Relaxed structures: La9Ru4In5

One point defect at a time was put into La9Ru4In5: In vacancy (8-fold site); Ru interstitial. The perfect cell has 36 atoms. Its lattice was held, and the atoms relaxed.

La9Ru4In5 (I4/mmm), relaxed in r2SCAN:
{"group": "I4/mmm", "cell": {"a": 10.889, "c": 8.365}, "sites": [["In", "2b", 0, 0, 0.5], ["In", "8h", 0.2198, 0.2198, 0], ["La", "2a", 0, 0, 0], ["La", "16n", 0, 0.2789, 0.3012], ["Ru", "8i", 0, 0.3478, 0]]}

La9Ru4In5 (I4/mmm), relaxed in PBEsol:
{"group": "I4/mmm", "cell": {"a": 10.639, "c": 8.306}, "sites": [["In", "2b", 0, 0, 0.5], ["In", "8h", 0.2196, 0.2196, 0], ["La", "2a", 0, 0, 0], ["La", "16n", 0, 0.2771, 0.3011], ["Ru", "8i", 0, 0.3581, 0]]}

A neutral In vacancy (8-fold site) in La9Ru4In5 (I4/mmm), 36-atom cell, relaxed in r2SCAN:
{"group": "P4/mmm", "cell": {"a": 10.889, "c": 8.365}, "sites": [["In", "1c", 0.5, 0.5, 0], ["In", "4j", 0.2211, 0.2211, 0], ["In", "4k", 0.2806, 0.2806, 0.5], ["La", "1a", 0, 0, 0], ["La", "1d", 0.5, 0.5, 0.5], ["La", "8s", 0, 0.2686, 0.297], ["La", "8t", 0.2175, 0.5, 0.202], ["Ru", "4l", 0, 0.3471, 0], ["Ru", "4o", 0.1245, 0.5, 0.5]]}

A neutral In vacancy (8-fold site) in La9Ru4In5 (I4/mmm), 36-atom cell, relaxed in PBEsol:
{"group": "P4/mmm", "cell": {"a": 10.639, "c": 8.306}, "sites": [["In", "1c", 0.5, 0.5, 0], ["In", "4j", 0.2205, 0.2205, 0], ["In", "4k", 0.2801, 0.2801, 0.5], ["La", "1a", 0, 0, 0], ["La", "1d", 0.5, 0.5, 0.5], ["La", "8s", 0, 0.2693, 0.2978], ["La", "8t", 0.2207, 0.5, 0.2011], ["Ru", "4l", 0, 0.3575, 0], ["Ru", "4o", 0.1285, 0.5, 0.5]]}

A neutral Ru interstitial in La9Ru4In5 (I4/mmm), 36-atom cell, relaxed in r2SCAN:
37
Lattice="0 0 8.3651 -10.889 0 0 0 -10.889 0" pbc="T T T"
In -8.422 -8.473 0.037
In -2.467 -8.473 0.037
Ru -7.034 0 0.092
Ru -3.855 0 0.092
La 0 -10.659 0.515
La -5.445 -2.568 1.537
La -5.445 -8.428 1.647
La -8.405 -5.47 1.612
La -2.484 -5.47 1.612
La 0 -3.179 2.275
La -7.703 -0.058 2.528
La -3.186 -0.058 2.528
La 0 -7.812 2.577
Ru -9.174 -5.515 4.047
Ru -1.715 -5.515 4.047
In -7.813 -3.106 4.086
In -3.076 -3.106 4.086
In 0 -0.144 4.102
Ru -5.445 -9.314 4.199
In -7.844 -7.931 4.161
In -3.045 -7.931 4.161
Ru -5.445 -1.722 4.167
La -5.445 -5.511 4.409
La 0 -3.321 5.505
La 0 -8.056 5.932
La -8.087 -0.051 5.921
La -2.802 -0.051 5.921
La -5.445 -2.359 6.588
La -5.445 -8.707 6.671
La -8.485 -5.537 6.663
La -2.404 -5.537 6.663
Ru 0 -1.028 6.896
In -5.445 -5.524 8.141
In -8.575 -2.364 8.194
In -2.314 -2.364 8.194
Ru 0 -7.131 8.279
Ru 0 -3.879 8.298

A neutral Ru interstitial in La9Ru4In5 (I4/mmm), 36-atom cell, relaxed in PBEsol:
37
Lattice="0 0 8.3061 -10.6391 0 0 0 -10.6391 0" pbc="T T T"
In -8.237 -8.284 0.03
In -2.402 -8.284 0.03
Ru -6.773 -0.004 0.063
Ru -3.866 -0.004 0.063
La 0 -10.426 0.547
La -5.32 -2.514 1.544
La -5.32 -8.226 1.65
La -8.188 -5.339 1.591
La -2.451 -5.339 1.591
La 0 -3.095 2.278
La 0 -7.646 2.547
La -7.572 -0.058 2.505
La -3.067 -0.058 2.505
Ru -9.064 -5.396 4.026
Ru -1.575 -5.396 4.026
In -7.656 -7.749 4.133
In -2.983 -7.749 4.133
In -7.633 -3.033 4.058
In -3.006 -3.033 4.058
Ru -5.32 -1.577 4.136
In 0 -0.138 4.081
Ru -5.32 -9.233 4.169
La -5.32 -5.38 4.365
La 0 -3.267 5.466
La 0 -7.872 5.865
La -7.87 -0.048 5.871
La -2.769 -0.048 5.871
La -5.32 -8.442 6.624
La -8.261 -5.406 6.616
La -2.378 -5.406 6.616
La -5.32 -2.354 6.558
Ru 0 -0.99 6.819
In -5.32 -5.395 8.098
Ru 0 -6.862 8.243
Ru 0 -3.869 8.231
In -8.376 -2.306 8.154
In -2.263 -2.306 8.154
